Relaxed structures: Nb5Hf

A uniaxial stress strained Nb5Hf along [100]. Positive strain is tensile. Indices refer to the conventional cell of the ordered crystal (C2/m). On the cubic axes of the simpler crystal in which Hf and Nb aren't told apart, [100] is of the type <310>. The atoms and the rest of the lattice relaxed, so that the only stress is the imposed one.

Nb5Hf (C2/m), relaxed in HSE12s+SOC:
{"group": "C2/m", "cell": {"a": 10.266, "b": 3.356, "c": 6.725, "beta": 105.4}, "sites": [["Hf", "2c", 0, 0, 0.5], ["Nb", "2a", 0, 0, 0], ["Nb", "4i", 0.1661, 0.5, 0.8425], ["Nb", "4i", 0.1822, 0.5, 0.3296]]}

Nb5Hf (C2/m), -0.5% uniaxial strain along [100], relaxed in r2SCAN:
{"group": "C2/m", "cell": {"a": 10.333, "b": 3.353, "c": 6.727, "beta": 106.15}, "sites": [["Hf", "2c", 0, 0, 0.5], ["Nb", "2a", 0, 0, 0], ["Nb", "4i", 0.1675, 0.5, 0.8416], ["Nb", "4i", 0.1784, 0.5, 0.3294]]}

Nb5Hf (C2/m), -0.5% uniaxial strain along [100], relaxed in PBEsol:
{"group": "C2/m", "cell": {"a": 10.336, "b": 3.31, "c": 6.65, "beta": 107.45}, "sites": [["Hf", "2c", 0, 0, 0.5], ["Nb", "2a", 0, 0, 0], ["Nb", "4i", 0.1693, 0.5, 0.8423], ["Nb", "4i", 0.1752, 0.5, 0.3293]]}

Nb5Hf (C2/m), -0.5% uniaxial strain along [100], relaxed in HSE12s+SOC:
{"group": "C2/m", "cell": {"a": 10.214, "b": 3.363, "c": 6.732, "beta": 105.19}, "sites": [["Hf", "2c", 0, 0, 0.5], ["Nb", "2a", 0, 0, 0], ["Nb", "4i", 0.1658, 0.5, 0.8423], ["Nb", "4i", 0.182, 0.5, 0.3294]]}

Nb5Hf (C2/m), -1% uniaxial strain along [100], relaxed in r2SCAN:
{"group": "C2/m", "cell": {"a": 10.281, "b": 3.358, "c": 6.734, "beta": 105.9}, "sites": [["Hf", "2c", 0, 0, 0.5], ["Nb", "2a", 0, 0, 0], ["Nb", "4i", 0.1672, 0.5, 0.8413], ["Nb", "4i", 0.1786, 0.5, 0.3294]]}

Nb5Hf (C2/m), -1% uniaxial strain along [100], relaxed in PBEsol:
{"group": "C2/m", "cell": {"a": 10.284, "b": 3.314, "c": 6.655, "beta": 106.99}, "sites": [["Hf", "2c", 0, 0, 0.5], ["Nb", "2a", 0, 0, 0], ["Nb", "4i", 0.1688, 0.5, 0.8418], ["Nb", "4i", 0.1758, 0.5, 0.3293]]}

Nb5Hf (C2/m), -1% uniaxial strain along [100], relaxed in HSE12s+SOC:
{"group": "C2/m", "cell": {"a": 10.163, "b": 3.37, "c": 6.74, "beta": 105.05}, "sites": [["Hf", "2c", 0, 0, 0.5], ["Nb", "2a", 0, 0, 0], ["Nb", "4i", 0.1656, 0.5, 0.842], ["Nb", "4i", 0.182, 0.5, 0.3293]]}

Nb5Hf (C2/m), -1.5% uniaxial strain along [100], relaxed in r2SCAN:
{"group": "C2/m", "cell": {"a": 10.229, "b": 3.365, "c": 6.742, "beta": 105.68}, "sites": [["Hf", "2c", 0, 0, 0.5], ["Nb", "2a", 0, 0, 0], ["Nb", "4i", 0.167, 0.5, 0.8411], ["Nb", "4i", 0.1787, 0.5, 0.3292]]}

Nb5Hf (C2/m), -1.5% uniaxial strain along [100], relaxed in PBEsol:
{"group": "C2/m", "cell": {"a": 10.232, "b": 3.319, "c": 6.66, "beta": 106.63}, "sites": [["Hf", "2c", 0, 0, 0.5], ["Nb", "2a", 0, 0, 0], ["Nb", "4i", 0.1684, 0.5, 0.8414], ["Nb", "4i", 0.1762, 0.5, 0.3293]]}

Nb5Hf (C2/m), -1.5% uniaxial strain along [100], relaxed in HSE06:
{"group": "C2/m", "cell": {"a": 10.113, "b": 3.377, "c": 6.739, "beta": 104.88}, "sites": [["Hf", "2c", 0, 0, 0.5], ["Nb", "2a", 0, 0, 0], ["Nb", "4i", 0.1655, 0.5, 0.8416], ["Nb", "4i", 0.1817, 0.5, 0.3294]]}

Nb5Hf (C2/m), -1.5% uniaxial strain along [100], relaxed in HSE12s+SOC:
{"group": "C2/m", "cell": {"a": 10.111, "b": 3.377, "c": 6.747, "beta": 104.91}, "sites": [["Hf", "2c", 0, 0, 0.5], ["Nb", "2a", 0, 0, 0], ["Nb", "4i", 0.1654, 0.5, 0.8417], ["Nb", "4i", 0.1818, 0.5, 0.3291]]}

Nb5Hf (C2/m), -1.5% uniaxial strain along [100], other dimensions held, relaxed in r2SCAN:
{"group": "C2/m", "cell": {"a": 10.228, "b": 3.348, "c": 6.709, "beta": 106.24}, "sites": [["Hf", "2c", 0, 0, 0.5], ["Nb", "2a", 0, 0, 0], ["Nb", "4i", 0.1672, 0.5, 0.8413], ["Nb", "4i", 0.1781, 0.5, 0.3295]]}

Nb5Hf (C2/m), -1.5% uniaxial strain along [100], other dimensions held, relaxed in PBEsol:
{"group": "C2/m", "cell": {"a": 10.232, "b": 3.305, "c": 6.636, "beta": 107.63}, "sites": [["Hf", "2c", 0, 0, 0.5], ["Nb", "2a", 0, 0, 0], ["Nb", "4i", 0.1688, 0.5, 0.8421], ["Nb", "4i", 0.1751, 0.5, 0.3294]]}

Nb5Hf (C2/m), -1.5% uniaxial strain along [100], other dimensions held, relaxed in HSE12s+SOC:
{"group": "C2/m", "cell": {"a": 10.111, "b": 3.357, "c": 6.716, "beta": 105.12}, "sites": [["Hf", "2c", 0, 0, 0.5], ["Nb", "2a", 0, 0, 0], ["Nb", "4i", 0.1657, 0.5, 0.8417], ["Nb", "4i", 0.1814, 0.5, 0.3291]]}
